Relaxed structures: In

In pure In, every In atom was replaced by Zn, Pd or Au. Each began in the structure of In, and the atoms and the lattice relaxed within its symmetry.

In (Cmcm), relaxed in PBEsol (our DFT code):
{"group": "Cmcm", "cell": {"a": 3.535, "b": 5.527, "c": 5.281}, "sites": [["In", "4c", 0, 0.1865, 0.75]]}

In (Cmcm), relaxed in optB88-vdW (VASP):
{"group": "Cmcm", "cell": {"a": 3.626, "b": 5.669, "c": 5.41}, "sites": [["In", "4c", 0, 0.1854, 0.75]]}

In (Cmcm), relaxed in N12 (VASP):
{"group": "Cmcm", "cell": {"a": 3.538, "b": 5.534, "c": 5.288}, "sites": [["In", "4c", 0, 0.1866, 0.75]]}

Au (started in I4/mmm), relaxed in optB88-vdW (VASP):
{"group": "Fmmm", "cell": {"a": 2.921, "b": 4.971, "c": 5.003}, "sites": [["Au", "4a", 0, 0, 0]]}

Au (started in I4/mmm), relaxed in N12 (VASP):
{"group": "Fmmm", "cell": {"a": 2.92, "b": 4.885, "c": 4.904}, "sites": [["Au", "4a", 0, 0, 0]]}
